Relaxed structures: SrCdF4

In SrCdF4, one F atom in 16 (4-fold site) was replaced by O, S or Se. All runs used one cell of 24 atoms, in which the atoms and the lattice relaxed.

O substituting for F (4-fold site) in SrCdF4 (R-3m), 1 in 16, spin-polarized, relaxed in PBEsol (Quantum ESPRESSO):
{"group": "R3m", "cell": {"a": 7.932, "c": 19.217}, "sites": [["Cd", "3a", 0, 0, 0.9991], ["Cd", "9b", 0.1671, 0.3343, 0.3337], ["F", "3a", 0, 0, 0.3696], ["F", "3a", 0, 0, 0.6268], ["F", "3a", 0, 0, 0.8797], ["F", "9b", 0.0015, 0.5008, 0.1219], ["F", "9b", 0.0024, 0.5012, 0.6304], ["F", "9b", 0.0034, 0.5017, 0.8795], ["F", "9b", 0.0135, 0.5068, 0.3712], ["O", "3a", 0, 0, 0.1125], ["Sr", "3a", 0, 0, 0.4997], ["Sr", "9b", 0.0014, 0.5007, 0.5008]]}

S substituting for F (4-fold site) in SrCdF4 (R-3m), 1 in 16, spin-polarized, relaxed in PBEsol (Quantum ESPRESSO):
24
Lattice="-4.3059 2.4443 -6.6304 3.9018 2.1627 -6.4834 0.0418 -4.8397 -6.6386" pbc="T T T"
F -0.05 -0.448 -17.479
F 0.988 0.129 -15.035
F -0.521 2.519 -14.47
F -2.226 -1.268 -14.209
Sr -0.314 -2.096 -13.105
F 1.973 -1.628 -12.886
F -0.301 0.309 -12.393
F -1.081 -1.706 -10.81
F 1.734 1.182 -10.571
Cd -3.885 -0.531 -10.029
Cd -0.165 0.192 -10.034
F -2.265 0.94 -9.901
Cd -2.047 3.371 -9.758
F 2.247 -1.616 -9.491
F -0.244 -4.003 -8.984
F -0.127 2.35 -8.929
F -0.057 -0.502 -7.949
Sr 2.051 -1.373 -7.121
Sr -4.201 2.376 -6.775
Sr -1.834 -1.288 -6.5
F -2.101 1.109 -6.021
F 0.329 -2.375 -5.617
S 1.336 0.749 -5.323
Cd -2.133 1.233 -3.443
